Relaxed structures: SrCa3Ir2Ag2N2

The Sr and Ca atoms of SrCa3Ir2Ag2N2 were arranged in different patterns on the sites that they share. All patterns used one cell of 20 atoms with 8 of these sites, and the atoms and the lattice relaxed.

SrCa3Ir2Ag2N2 (Fmmm), relaxed in r2SCAN+SOC:
{"group": "Fmmm", "cell": {"a": 7.531, "b": 10.21, "c": 10.419}, "sites": [["Ag", "8e", 0.25, 0.25, 0], ["Ca", "4b", 0, 0, 0.5], ["Ca", "8c", 0, 0.25, 0.25], ["Ir", "8d", 0.25, 0, 0.25], ["N", "8i", 0, 0, 0.2555], ["Sr", "4a", 0, 0, 0]]}

SrCa3Ir2Ag2N2 (Pmna), relaxed in PBEsol:
{"group": "Pmna", "cell": {"a": 7.511, "b": 7.189, "c": 7.214}, "sites": [["Ag", "4g", 0.25, 0.2671, 0.75], ["Ca", "2a", 0, 0, 0], ["Ca", "2c", 0, 0.5, 0.5], ["Ca", "2d", 0, 0.5, 0], ["Ir", "4g", 0.25, 0.2629, 0.25], ["N", "4h", 0, 0.2603, 0.2447], ["Sr", "2b", 0, 0, 0.5]]}

SrCa3Ir2Ag2N2 (Pmna), relaxed in r2SCAN+SOC:
{"group": "Pmna", "cell": {"a": 7.532, "b": 7.281, "c": 7.306}, "sites": [["Ag", "4g", 0.25, 0.2668, 0.75], ["Ca", "2a", 0, 0, 0], ["Ca", "2c", 0, 0.5, 0.5], ["Ca", "2d", 0, 0.5, 0], ["Ir", "4g", 0.25, 0.263, 0.25], ["N", "4h", 0, 0.2606, 0.2449], ["Sr", "2b", 0, 0, 0.5]]}

SrCa3Ir2Ag2N2 (Pmma), relaxed in PBEsol:
{"group": "Pmma", "cell": {"a": 7.206, "b": 7.511, "c": 7.194}, "sites": [["Ag", "4k", 0.25, 0.2623, 0.7655], ["Ca", "2a", 0, 0, 0], ["Ca", "2b", 0, 0.5, 0], ["Ca", "2d", 0, 0.5, 0.5], ["Ir", "4k", 0.25, 0.251, 0.2372], ["N", "2e", 0.25, 0, 0.2339], ["N", "2f", 0.25, 0.5, 0.2452], ["Sr", "2c", 0, 0, 0.5]]}

SrCa3Ir2Ag2N2 (Pmma), relaxed in r2SCAN+SOC:
{"group": "Pmma", "cell": {"a": 7.299, "b": 7.531, "c": 7.287}, "sites": [["Ag", "4k", 0.25, 0.2634, 0.7649], ["Ca", "2a", 0, 0, 0], ["Ca", "2b", 0, 0.5, 0], ["Ca", "2d", 0, 0.5, 0.5], ["Ir", "4k", 0.25, 0.2511, 0.2371], ["N", "2e", 0.25, 0, 0.2339], ["N", "2f", 0.25, 0.5, 0.2447], ["Sr", "2c", 0, 0, 0.5]]}

SrCa3Ir2Ag2N2 (Cmmm), relaxed in r2SCAN:
{"group": "Cmmm", "cell": {"a": 10.199, "b": 10.405, "c": 3.769}, "sites": [["Ag", "4g", 0.2361, 0, 0], ["Ca", "2d", 0, 0, 0.5], ["Ca", "4f", 0.25, 0.25, 0.5], ["Ir", "4i", 0, 0.2386, 0], ["N", "4j", 0, 0.2404, 0.5], ["Sr", "2c", 0, 0.5, 0.5]]}

SrCa3Ir2Ag2N2 (Cmmm), relaxed in PBEsol:
{"group": "Cmmm", "cell": {"a": 10.08, "b": 10.276, "c": 3.756}, "sites": [["Ag", "4g", 0.2357, 0, 0], ["Ca", "2d", 0, 0, 0.5], ["Ca", "4f", 0.25, 0.25, 0.5], ["Ir", "4i", 0, 0.2386, 0], ["N", "4j", 0, 0.2406, 0.5], ["Sr", "2c", 0, 0.5, 0.5]]}

SrCa3Ir2Ag2N2 (Cmmm), relaxed in r2SCAN+SOC:
{"group": "Cmmm", "cell": {"a": 10.208, "b": 10.407, "c": 3.766}, "sites": [["Ag", "4g", 0.236, 0, 0], ["Ca", "2d", 0, 0, 0.5], ["Ca", "4f", 0.25, 0.25, 0.5], ["Ir", "4i", 0, 0.2386, 0], ["N", "4j", 0, 0.2405, 0.5], ["Sr", "2c", 0, 0.5, 0.5]]}
